Computed properties of Tl3Ga5C6 (Pm)

This crystal was modelled from Al4C3 (R-3m) by replacing 62.5% of the Al by Ga in an ordered pattern, then replacing Al by Tl.

Method
The geometry is from r2SCAN (VASP, 520 eV cutoff) under symmetry constraints. Values from PBEsol (VASP) follow a separate relaxation.

Computing times, on virtual CPUs of a shared Intel Xeon server
Method | k-points | One run
r2SCAN (VASP) | 10×6×4 | not given
r2SCAN (GPAW) | 10×6×4 | 5.4 min on 8 CPUs
PBEsol (VASP) | 10×6×4 | not given
mTASK (VASP) | 10×6×4 | not given
HSEsol (VASP) | 6×3×2 | not given
HSE06 (VASP) | 10×6×4 | not given
One run is the wall time to compute the 14-atom cell from scratch, at fixed geometry with those k-points, plus any analysis of its bands, orbitals and charges, which differs between methods. HSE06 (VASP) takes its exact exchange from every second k-point along each axis.

A machine-learned potential finds that this structure, once disturbed, distorts and gains at least 14 meV per atom. The formation energy's elemental references include diamond-cubic C. The density of states is a broadened average over interpolated bands, and can be 20% or more from the value at the Fermi level itself.

Structure
data_Tl3Ga5C6
_symmetry_space_group_name_H-M 'Pm'
_symmetry_Int_Tables_number 6
_cell_length_a 6.431
_cell_length_b 3.449
_cell_length_c 10.205
_cell_angle_alpha 90
_cell_angle_beta 104.77
_cell_angle_gamma 90
loop_
_atom_site_label
_atom_site_fract_x
_atom_site_fract_y
_atom_site_fract_z
C1 0.0021 0 0.9965
C2 0.4071 0.5 0.9991
C3 0.773 0 0.3482
C4 0.2621 0.5 0.324
C5 0.232 0 0.6922
C6 0.7528 0.5 0.6918
Tl1 0.886 0 0.6024
Tl2 0.4129 0.5 0.656
Ga1 0.1055 0 0.3486
Ga2 0.6002 0.5 0.3492
Tl3 0.6908 0 0.0962
Ga3 0.2053 0.5 0.1189
Ga4 0.2872 0 0.8926
Ga5 0.8831 0.5 0.8842

Stability
At 0 K, the machine-learned potential PET-MAD-S 1.6 finds it unstable, with imaginary vibration at the zone centre (down to 40i cm⁻¹). In r2SCAN it is unstable against its elements.

Properties
Property | Method and value
Formation energy (eV/atom) | r2SCAN gives 0.977, PBEsol gives 1.030
Volume per atom (Å³) | r2SCAN gives 15.64, PBEsol gives 15.30
Density of states within 0.4 eV of E_F (states/eV per atom) | r2SCAN gives 0.14, PBEsol gives 0.15

It has no band gap in r2SCAN. It has none in HSE06 either.